Relaxed structures: YRu3AlSi

One point defect at a time was put into YRu3AlSi: Ru-on-Al antisite; Al-on-Y antisite. The perfect cell has 36 atoms. Its lattice was held, and the atoms relaxed.

A neutral Ru-on-Al antisite in YRu3AlSi (P-6m2), 36-atom cell, relaxed in PBEsol:
{"group": "R32", "cell": {"a": 9.496, "c": 22.324}, "sites": [["Al", "3a", 0, 0, 0], ["Al", "6c", 0, 0, 0.1674], ["Al", "6c", 0, 0, 0.3334], ["Ru", "3b", 0, 0, 0.5], ["Ru", "18f", 0, 0.1692, 0.5829], ["Ru", "18f", 0.0024, 0.1715, 0.2502], ["Ru", "18f", 0.0044, 0.1712, 0.0836], ["Si", "9d", 0, 0.3297, 0], ["Si", "9e", 0, 0.3379, 0.5], ["Y", "9d", 0, 0.6654, 0], ["Y", "9e", 0, 0.6689, 0.5]]}

A neutral Al-on-Y antisite in YRu3AlSi (P-6m2), 36-atom cell, relaxed in PBEsol:
{"group": "R32", "cell": {"a": 9.496, "c": 22.324}, "sites": [["Al", "3b", 0, 0, 0.5], ["Al", "9d", 0, 0.3462, 0], ["Al", "9e", 0, 0.3481, 0.5], ["Ru", "18f", 0.0037, 0.5059, 0.5871], ["Ru", "18f", 0.0073, 0.5045, 0.2493], ["Ru", "18f", 0.0238, 0.5148, 0.088], ["Si", "9d", 0, 0.6546, 0], ["Si", "9e", 0, 0.6516, 0.5], ["Y", "3a", 0, 0, 0], ["Y", "6c", 0, 0, 0.1662], ["Y", "6c", 0, 0, 0.3328]]}
